Relaxed structures from a DFT study of Hf on Mg's site in MgO (Fm-3m)

They can include metastable forms and reference structures, such as a clean host or a free molecule. Learned potentials proposed many of the starting structures, and made any amorphous part.

A periodic cell (HfMg38O39, net moment 2 μB), relaxed in HSE06:
78
Lattice="-6.306 4.204 6.306 -6.306 -6.306 4.204 6.306 4.204 6.306" pbc="T T T"
O -2.104 -2.104 2.107
Mg -2.132 0 2.122
O 0 0.001 2.191
Mg -4.158 -4.155 4.199
O -4.179 -2.075 4.2
Mg -2.092 -2.092 4.201
Mg -4.201 0.003 4.209
O -2.103 0.006 4.209
Mg 0.003 0.003 4.223
O -4.202 2.102 4.205
Mg -2.098 2.102 4.206
O -0.001 2.11 4.204
Mg 2.099 2.1 4.199
Mg -6.306 -4.179 6.315
O -4.2 -4.202 6.311
O -6.306 -2.096 6.308
Mg -4.205 -2.099 6.298
O -2.107 -2.101 6.297
Mg -6.317 -0.033 6.308
O -4.205 0.002 6.307
Mg -2.107 0.002 6.303
O -0.006 0.001 6.297
O -6.392 1.966 6.303
Mg -4.218 2.109 6.304
O -2.106 2.104 6.304
Mg -0.004 2.1 6.298
O 2.079 2.079 6.3
O 4.093 4.117 6.301
Mg 2.076 4.191 6.3
O -8.398 -2.106 8.397
Mg -6.305 -2.102 8.405
O -4.212 -2.103 8.396
Mg -2.132 -2.105 8.379
Mg -8.404 -0.004 8.405
O -6.304 -0.012 8.417
Mg -4.205 -0.003 8.405
O -2.101 -0.003 8.408
Mg 0.001 0.023 8.388
Mg -6.305 2.075 8.418
O -4.203 2.101 8.399
Mg -2.099 2.101 8.402
O 0 2.11 8.39
Mg 2.1 2.102 8.402
Mg -4.172 4.203 8.429
O -2.092 4.202 8.411
Mg 0.001 4.2 8.402
O 2.094 4.205 8.411
Mg -8.38 -2.092 10.507
O -6.305 -2.104 10.506
O -10.397 -2.018 10.506
O -8.383 0.019 10.508
Mg -6.3 -0.002 10.509
O -4.198 -0.005 10.503
Mg -2.086 -0.011 10.503
O 0.088 0.132 10.504
O -6.298 2.097 10.51
Mg -4.197 2.096 10.504
O -2.099 2.097 10.5
Mg 0.013 2.131 10.499
O -4.197 4.2 10.51
Mg -2.099 4.198 10.509
O 0.003 4.195 10.499
O -2.104 6.3 10.496
Mg 0.001 6.278 10.492
Mg -8.403 -0.001 12.608
O -6.303 -0.011 12.603
Mg -4.206 -0.004 12.601
O -2.103 -0.004 12.602
Mg -6.307 2.095 12.584
O -4.201 2.092 12.598
Mg -2.103 2.095 12.598
Mg -4.212 4.191 12.606
O -2.124 4.173 12.607
Mg -2.146 6.254 12.608
Hf 0 8.404 12.608
O -6.304 2.098 14.616
Mg -4.172 2.098 14.685
O -4.2 4.203 14.7

A periodic cell (HfMg38O39, charge +2), relaxed in DD-RSH-CAM:
78
Lattice="-6.306 4.204 6.306 -6.306 -6.306 4.204 6.306 4.204 6.306" pbc="T T T"
O -2.093 -2.095 2.09
O 0.001 0 2.066
Mg -2.167 0 2.162
Mg -4.135 -4.141 4.197
O -4.206 -2.102 4.197
Mg -2.096 -2.098 4.204
Mg -4.207 -0.006 4.206
O -2.098 0 4.202
Mg 0.001 0.003 4.234
O -4.21 2.107 4.209
Mg -2.097 2.101 4.204
O 0 2.096 4.2
Mg 2.098 2.101 4.203
O -4.21 -4.213 6.291
O -6.305 -2.107 6.294
Mg -4.207 -2.099 6.295
O -2.097 -2.106 6.299
Mg -6.305 -0.037 6.307
O -4.206 -0.004 6.304
Mg -2.097 -0.008 6.297
O 0.001 -0.009 6.304
Mg -4.137 2.036 6.304
O -6.305 2.13 6.303
O -2.098 2.102 6.304
Mg 0 2.109 6.294
O 2.099 2.102 6.303
O 0.001 4.202 6.301
Mg -6.305 -4.142 6.367
Mg -2.167 -2.106 8.339
Mg 0.001 0.062 8.339
O -8.404 -2.106 8.406
Mg -6.305 -2.096 8.412
O -4.206 -2.106 8.406
Mg -8.402 -0.006 8.405
O -6.305 -0.002 8.399
Mg -4.207 -0.006 8.405
O -2.094 -0.011 8.411
O -4.21 2.11 8.396
Mg -2.096 2.104 8.402
O 0.001 2.1 8.408
Mg 2.099 2.105 8.402
O -2.098 4.204 8.401
Mg 0.001 4.194 8.395
O 2.1 4.205 8.401
Mg -6.305 2.036 8.468
Mg -4.136 4.204 8.468
Mg 0.001 6.241 10.441
O -10.54 -2.103 10.506
Mg -8.369 -2.104 10.505
Mg -4.242 -2.104 10.506
O -2.071 -2.104 10.506
O -8.403 -0.004 10.503
Mg -6.304 -0.011 10.514
O -4.206 -0.004 10.504
O 0.002 -0.032 10.505
Mg -2.167 0.063 10.503
O -6.304 2.106 10.504
Mg -4.207 2.106 10.51
O -2.097 2.102 10.504
Mg 0.001 2.136 10.5
O -4.206 4.204 10.508
Mg -2.097 4.198 10.512
O 0.001 4.205 10.512
O -2.094 6.311 10.515
Mg -8.402 -0.003 12.604
O -6.305 0.002 12.607
Mg -4.207 -0.003 12.604
O -2.093 -0.009 12.598
Mg -6.305 2.095 12.574
O -4.206 2.098 12.605
Mg -2.096 2.105 12.601
Mg -4.207 4.196 12.603
O -2.098 4.2 12.61
Mg -2.168 6.24 12.61
Hf 0.001 8.404 12.607
Mg -4.137 2.098 14.645
O -6.305 2.099 14.741
O -4.21 4.193 14.717

A periodic cell (HfMg38O39, charge +1, net moment 1 μB), relaxed in DD-RSH-CAM:
78
Lattice="-6.306 4.204 6.306 -6.306 -6.306 4.204 6.306 4.204 6.306" pbc="T T T"
O -2.099 -2.101 2.095
Mg -2.141 -0.003 2.163
O 0.003 -0.012 2.175
Mg -4.16 -4.142 4.196
O -4.198 -2.096 4.195
Mg -2.096 -2.101 4.205
Mg -4.208 -0.008 4.205
O -2.105 0.001 4.21
Mg 0.002 0.001 4.229
O -4.209 2.103 4.205
Mg -2.095 2.101 4.206
O 0.002 2.106 4.207
Mg 2.1 2.102 4.206
Mg -6.304 -4.173 6.337
O -4.209 -4.212 6.296
O -6.304 -2.102 6.307
Mg -4.208 -2.101 6.296
O -2.106 -2.111 6.291
Mg -6.304 -0.032 6.31
O -4.198 -0.013 6.306
Mg -2.095 -0.008 6.297
O 0.002 0.004 6.296
O -6.304 2.022 6.312
Mg -4.162 2.034 6.305
O -2.105 2.103 6.304
Mg 0.002 2.105 6.298
O 2.109 2.102 6.304
O -4.216 4.201 6.302
Mg -2.074 4.201 6.301
O 0.002 4.2 6.302
Mg 2.078 4.2 6.302
O 4.22 4.2 6.302
Mg -2.141 -2.106 8.337
O -8.41 -2.11 8.406
Mg -6.303 -2.103 8.411
O -4.198 -2.109 8.407
Mg -8.402 -0.01 8.407
O -6.304 -0.014 8.415
Mg -4.206 -0.01 8.407
O -2.099 -0.008 8.406
Mg 0.002 0.03 8.369
Mg -6.304 2.064 8.437
O -4.203 2.104 8.402
Mg -2.096 2.105 8.4
O 0.002 2.108 8.393
Mg 2.1 2.104 8.4
O -2.104 4.204 8.401
Mg 0.003 4.197 8.397
O 2.109 4.205 8.401
Mg -4.16 4.202 8.469
O -8.41 -0.007 10.503
Mg -6.303 -0.011 10.509
O -4.197 -0.008 10.503
Mg -2.14 0.061 10.502
O 0.002 0.071 10.495
O -6.304 2.091 10.51
Mg -4.207 2.103 10.511
O -2.105 2.108 10.501
Mg 0.002 2.126 10.498
O -4.197 4.205 10.515
Mg -2.094 4.196 10.511
O 0.002 4.197 10.501
O -2.093 6.307 10.511
Mg 0.002 6.268 10.47
Mg -8.402 -0.007 12.601
O -6.304 -0.012 12.6
Mg -4.207 -0.007 12.601
O -2.094 -0.008 12.602
Mg -6.304 2.093 12.578
O -4.196 2.093 12.598
Mg -2.094 2.103 12.602
Mg -4.207 4.196 12.602
O -2.104 4.191 12.612
Mg -2.141 6.237 12.611
Hf 0.002 8.403 12.607
O -6.303 2.106 14.633
Mg -4.16 2.097 14.644
O -4.204 4.195 14.711

A periodic cell (HfMg38O39, net moment 2 μB), relaxed in DD-RSH-CAM:
78
Lattice="-6.306 4.204 6.306 -6.306 -6.306 4.204 6.306 4.204 6.306" pbc="T T T"
O -2.104 -2.104 2.108
Mg -2.136 -0.001 2.125
O 0 0.002 2.193
Mg -4.162 -4.16 4.199
O -4.18 -2.078 4.2
Mg -2.094 -2.094 4.201
Mg -4.202 0 4.21
O -2.104 0.006 4.209
Mg 0.003 0.004 4.219
O -4.203 2.102 4.207
Mg -2.097 2.102 4.206
O 0 2.111 4.204
Mg 2.1 2.099 4.199
Mg -6.304 -4.174 6.318
O -4.2 -4.202 6.312
O -6.306 -2.093 6.309
Mg -4.204 -2.1 6.298
O -2.107 -2.102 6.297
Mg -6.316 -0.031 6.309
O -4.201 -0.002 6.307
Mg -2.105 0 6.302
O -0.004 0.002 6.294
O -6.383 1.96 6.304
Mg -4.208 2.1 6.304
O -2.101 2.1 6.304
Mg 0 2.1 6.297
O 2.082 2.08 6.299
O 4.086 4.126 6.301
Mg 2.077 4.192 6.3
O -8.397 -2.106 8.395
Mg -6.305 -2.1 8.405
O -4.213 -2.103 8.394
Mg -2.136 -2.106 8.375
Mg -8.405 -0.003 8.405
O -6.305 -0.012 8.419
Mg -4.207 -0.004 8.405
O -2.1 -0.004 8.409
Mg 0.002 0.027 8.384
Mg -6.307 2.072 8.423
O -4.204 2.102 8.398
Mg -2.097 2.102 8.402
O 0.001 2.11 8.388
Mg 2.102 2.102 8.402
Mg -4.168 4.204 8.432
O -2.091 4.202 8.413
Mg 0.002 4.199 8.402
O 2.094 4.205 8.412
Mg -8.381 -2.094 10.507
O -6.305 -2.104 10.506
O -10.391 -2.027 10.506
O -8.385 0.019 10.508
Mg -6.303 -0.002 10.51
O -4.202 -0.002 10.503
Mg -2.095 -0.002 10.503
O 0.079 0.138 10.503
O -6.3 2.096 10.513
Mg -4.199 2.098 10.505
O -2.102 2.1 10.5
Mg 0.012 2.129 10.498
O -4.196 4.2 10.511
Mg -2.099 4.199 10.509
O 0.003 4.191 10.498
O -2.104 6.3 10.495
Mg 0 6.272 10.49
Mg -8.404 -0.001 12.608
O -6.304 -0.013 12.603
Mg -4.207 -0.004 12.601
O -2.102 -0.004 12.6
Mg -6.306 2.095 12.587
O -4.199 2.092 12.598
Mg -2.102 2.098 12.597
Mg -4.21 4.192 12.606
O -2.124 4.176 12.607
Mg -2.141 6.259 12.608
Hf 0 8.404 12.608
O -6.304 2.097 14.613
Mg -4.168 2.099 14.682
O -4.2 4.202 14.7
